Relaxed structures: FeN3O3Br

Hydrostatic pressure was applied to FeN3O3Br. The atoms and the lattice relaxed at each pressure.

FeN3O3Br (P63mc), relaxed in HSE06+D3 (VASP):
{"group": "P6_3mc", "cell": {"a": 7.377, "c": 6.244}, "sites": [["Br", "2b", "1/3", "2/3", 0.6362], ["Fe", "2b", "1/3", "2/3", 0.017], ["N", "6c", 0.2115, 0.423, 0.1058], ["O", "6c", 0.1372, 0.2743, 0.2093]]}

FeN3O3Br (P63mc), relaxed in rVV10 (VASP):
{"group": "P6_3mc", "cell": {"a": 7.222, "c": 6.144}, "sites": [["Br", "2b", "1/3", "2/3", 0.6168], ["Fe", "2b", "1/3", "2/3", 0.01], ["N", "6c", 0.2062, 0.4124, 0.1049], ["O", "6c", 0.1312, 0.2625, 0.2189]]}

FeN3O3Br (P63mc), relaxed in r2SCAN+D3(BJ) (our DFT code):
{"group": "P6_3mc", "cell": {"a": 7.243, "c": 6.133}, "sites": [["Br", "2b", "1/3", "2/3", 0.6239], ["Fe", "2b", "1/3", "2/3", 0.0128], ["N", "6c", 0.2091, 0.4182, 0.1055], ["O", "6c", 0.1352, 0.2703, 0.2151]]}

FeN3O3Br (P63mc), relaxed in LDA (our DFT code):
{"group": "P6_3mc", "cell": {"a": 7.041, "c": 5.966}, "sites": [["Br", "2b", "1/3", "2/3", 0.6163], ["Fe", "2b", "1/3", "2/3", 0.0099], ["N", "6c", 0.2065, 0.4131, 0.1055], ["O", "6c", 0.131, 0.262, 0.2186]]}

FeN3O3Br (P63mc), relaxed in r2SCAN+rVV10 (our DFT code):
{"group": "P6_3mc", "cell": {"a": 7.177, "c": 6.101}, "sites": [["Br", "2b", "1/3", "2/3", 0.6202], ["Fe", "2b", "1/3", "2/3", 0.0108], ["N", "6c", 0.2081, 0.4163, 0.1052], ["O", "6c", 0.1342, 0.2684, 0.2173]]}

FeN3O3Br (P63mc), at 1 GPa, relaxed in HSE06+D3 (VASP):
{"group": "P6_3mc", "cell": {"a": 7.166, "c": 6.094}, "sites": [["Br", "2b", "1/3", "2/3", 0.624], ["Fe", "2b", "1/3", "2/3", 0.012], ["N", "6c", 0.2085, 0.417, 0.1053], ["O", "6c", 0.1334, 0.2669, 0.2155]]}

FeN3O3Br (P63mc), at 1 GPa, relaxed in rVV10 (VASP):
{"group": "P6_3mc", "cell": {"a": 7.052, "c": 6.053}, "sites": [["Br", "2b", "1/3", "2/3", 0.6075], ["Fe", "2b", "1/3", "2/3", 0.0037], ["N", "6c", 0.2039, 0.4077, 0.1035], ["O", "6c", 0.1296, 0.2592, 0.2256]]}

FeN3O3Br (P63mc), at 1 GPa, relaxed in r2SCAN+D3(BJ) (our DFT code):
{"group": "P6_3mc", "cell": {"a": 7.055, "c": 6.021}, "sites": [["Br", "2b", "1/3", "2/3", 0.614], ["Fe", "2b", "1/3", "2/3", 0.0076], ["N", "6c", 0.2064, 0.4128, 0.1046], ["O", "6c", 0.1323, 0.2646, 0.221]]}

FeN3O3Br (P63mc), at 1 GPa, relaxed in LDA (our DFT code):
{"group": "P6_3mc", "cell": {"a": 6.882, "c": 5.879}, "sites": [["Br", "2b", "1/3", "2/3", 0.6068], ["Fe", "2b", "1/3", "2/3", 0.0036], ["N", "6c", 0.2043, 0.4086, 0.1042], ["O", "6c", 0.1294, 0.2588, 0.2252]]}

FeN3O3Br (P63mc), at 1 GPa, relaxed in r2SCAN+rVV10 (our DFT code):
{"group": "P6_3mc", "cell": {"a": 7.015, "c": 5.994}, "sites": [["Br", "2b", "1/3", "2/3", 0.6111], ["Fe", "2b", "1/3", "2/3", 0.0061], ["N", "6c", 0.2058, 0.4116, 0.1044], ["O", "6c", 0.1317, 0.2635, 0.2226]]}

FeN3O3Br (P63mc), at 2 GPa, relaxed in HSE06+D3 (VASP):
{"group": "P6_3mc", "cell": {"a": 7.027, "c": 6.001}, "sites": [["Br", "2b", "1/3", "2/3", 0.6155], ["Fe", "2b", "1/3", "2/3", 0.0075], ["N", "6c", 0.2066, 0.4131, 0.1045], ["O", "6c", 0.1316, 0.2631, 0.2206]]}

FeN3O3Br (P63mc), at 2 GPa, relaxed in rVV10 (VASP):
{"group": "P6_3mc", "cell": {"a": 6.934, "c": 5.991}, "sites": [["Br", "2b", "1/3", "2/3", 0.6013], ["Fe", "2b", "1/3", "2/3", 0.999], ["N", "6c", 0.2022, 0.4045, 0.1024], ["O", "6c", 0.1287, 0.2573, 0.2303]]}

FeN3O3Br (P63mc), at 2 GPa, relaxed in r2SCAN+D3(BJ) (our DFT code):
{"group": "P6_3mc", "cell": {"a": 6.933, "c": 5.947}, "sites": [["Br", "2b", "1/3", "2/3", 0.6073], ["Fe", "2b", "1/3", "2/3", 0.0035], ["N", "6c", 0.2047, 0.4094, 0.1038], ["O", "6c", 0.1308, 0.2616, 0.2254]]}

FeN3O3Br (P63mc), at 2 GPa, relaxed in LDA (our DFT code):
{"group": "P6_3mc", "cell": {"a": 6.77, "c": 5.822}, "sites": [["Br", "2b", "1/3", "2/3", 0.6004], ["Fe", "2b", "1/3", "2/3", 0.999], ["N", "6c", 0.2028, 0.4055, 0.1031], ["O", "6c", 0.1285, 0.257, 0.2299]]}

FeN3O3Br (P63mc), at 2 GPa, relaxed in r2SCAN+rVV10 (our DFT code):
{"group": "P6_3mc", "cell": {"a": 6.902, "c": 5.927}, "sites": [["Br", "2b", "1/3", "2/3", 0.6051], ["Fe", "2b", "1/3", "2/3", 0.0023], ["N", "6c", 0.2042, 0.4084, 0.1036], ["O", "6c", 0.1304, 0.2607, 0.2267]]}

FeN3O3Br (P63mc), at 3 GPa, relaxed in HSE06+D3 (VASP):
{"group": "P6_3mc", "cell": {"a": 6.924, "c": 5.932}, "sites": [["Br", "2b", "1/3", "2/3", 0.6093], ["Fe", "2b", "1/3", "2/3", 0.0039], ["N", "6c", 0.2051, 0.4103, 0.1038], ["O", "6c", 0.1304, 0.2607, 0.2246]]}

FeN3O3Br (P63mc), at 3 GPa, relaxed in rVV10 (VASP):
{"group": "P6_3mc", "cell": {"a": 6.839, "c": 5.947}, "sites": [["Br", "2b", "1/3", "2/3", 0.5966], ["Fe", "2b", "1/3", "2/3", 0.9949], ["N", "6c", 0.201, 0.4019, 0.1013], ["O", "6c", 0.1282, 0.2564, 0.2343]]}

FeN3O3Br (P63mc), at 3 GPa, relaxed in r2SCAN+D3(BJ) (our DFT code):
{"group": "P6_3mc", "cell": {"a": 6.839, "c": 5.894}, "sites": [["Br", "2b", "1/3", "2/3", 0.6023], ["Fe", "2b", "1/3", "2/3", 0.0001], ["N", "6c", 0.2034, 0.4067, 0.103], ["O", "6c", 0.1298, 0.2596, 0.229]]}

FeN3O3Br (P63mc), at 3 GPa, relaxed in LDA (our DFT code):
{"group": "P6_3mc", "cell": {"a": 6.684, "c": 5.778}, "sites": [["Br", "2b", "1/3", "2/3", 0.5957], ["Fe", "2b", "1/3", "2/3", 0.9953], ["N", "6c", 0.2015, 0.4031, 0.1022], ["O", "6c", 0.1279, 0.2558, 0.2336]]}

FeN3O3Br (P63mc), at 3 GPa, relaxed in r2SCAN+rVV10 (our DFT code):
{"group": "P6_3mc", "cell": {"a": 6.812, "c": 5.878}, "sites": [["Br", "2b", "1/3", "2/3", 0.6004], ["Fe", "2b", "1/3", "2/3", 0.999], ["N", "6c", 0.2029, 0.4059, 0.1028], ["O", "6c", 0.1295, 0.259, 0.2302]]}
